Magnetic moments of CaFeF5 (P21/c)

The starting structure is Materials Project mp-542232.

Method
VASP relaxed the atoms and the lattice in PBE+U, with PBE PAW potentials (F, Ca_pv, Fe_pv), a 520 eV cutoff, Gaussian smearing of 0.05 eV, U = 5.3 eV on Fe d and 4×2×3 k-points along the computed cell's own vectors. r2SCAN was run once at that geometry, with no U, from the same starting spins. The spins are collinear and spin–orbit coupling is left out, so no moment has an orbital part. An atom's moment is the part within a sphere round it, so the atoms' moments needn't add up to the cell's. In a test, such moments on V to Ni lay typically 0.2 to 0.4 μB from measured ordered moments. In a test, a search of spin orders like the one below ended with antiparallel spins for three in four known antiferromagnets, and with parallel ones for seven in eight ferromagnets.

Computing times, on virtual CPUs of a shared server
Method | k-points | Work | Runs | Total CPU time
PBE+U (VASP) | 4×2×3 | 1 cell of 28 atoms, relaxed | 6 | 6.9 h
r2SCAN (VASP) | 4×2×3 | 1 cell of 28 atoms, fixed geometry | 1 | 2.6 h
A total includes any relaxation, mostly from another method's geometry, and further runs for band edges, spin states, other properties or references, whose cells and meshes can differ.

The PBE+U formation energy is against the pure elements, each relaxed by the same method but with no U on Fe. It includes the fitted corrections of Wang et al. (2021) that the Materials Project uses: −0.462 eV for each F and −2.256 eV for each Fe. In a test on known compounds, such values lay typically 0.05 eV per atom from measured enthalpies, and over 0.18 in one case of ten. It doesn't show whether the crystal is stable against other compounds.

Results
Net spin moment of the 28-atom cell: PBE+U gives 0.00 μB, r2SCAN gives 0.00 μB
Formation energy: PBE+U gives −3.358 eV/atom
Volume: PBE+U gives 14.76 Å³ per atom

In PBE+U the state given has antiparallel spins that cancel, and a gap at the computed k-points. Its spins started with sizes of 5 μB on Fe. The crystal was first relaxed from a start with parallel spins, and two other patterns of signs were then tried at that geometry. The lower lay 29 meV per atom of Fe below the first state, so it was relaxed in its turn and is the one given. The first had parallel spins, with a net moment of 20.00 μB for this cell. An order that wasn't tried may lie lower. The relaxation kept the symmetry of the atoms and their starting spins. Any distortions of under 0.02 Å were then averaged out.

Structure
The crystal is monoclinic (P21/c). Its 28-atom cell in extended XYZ format, in Å:
28
Lattice="5.5741 0 -0.0086 0 10.2334 0 -2.6194 0 7.2498" pbc="T T T"
F 0.993 9.034 3.213
F 3.272 3.918 0.403
F 1.962 1.199 4.028
F -0.317 6.316 6.838
F 0.695 6.264 3.582
F 3.569 1.147 0.035
F 2.26 3.97 3.659
F -0.615 9.086 7.207
F 0.196 4.045 1.364
F 4.068 9.161 2.253
F 2.758 6.189 5.878
F -1.113 1.072 4.989
F 0.584 1.391 1.022
F 3.681 6.507 2.594
F 2.371 8.843 6.219
F -0.726 3.726 4.647
F 0.424 7.211 1.18
F 3.841 2.094 2.436
F 2.531 3.023 6.061
F -0.886 8.14 4.805
Ca 2.281 0.197 1.839
Ca 1.984 5.313 1.777
Ca 0.674 10.037 5.402
Ca 0.971 4.92 5.464
Fe -0.463 7.711 2.9
Fe 4.727 2.594 0.717
Fe 3.417 2.523 4.341
Fe -1.772 7.639 6.525

Spin moments in μB, in the same order of atoms:
PBE+U: 0.06 0.06 −0.06 −0.06 0.07 0.07 −0.07 −0.07 0.10 0.10 −0.10 −0.10 0.10 0.10 −0.10 −0.10 0.00 0.00 0.00 0.00 0.01 0.01 −0.01 −0.01 4.43 4.43 −4.43 −4.43
r2SCAN: 0.08 0.08 −0.08 −0.08 0.08 0.08 −0.08 −0.08 0.13 0.13 −0.13 −0.13 0.13 0.13 −0.13 −0.13 0.00 0.00 0.00 0.00 0.01 0.01 −0.01 −0.01 4.28 4.28 −4.28 −4.28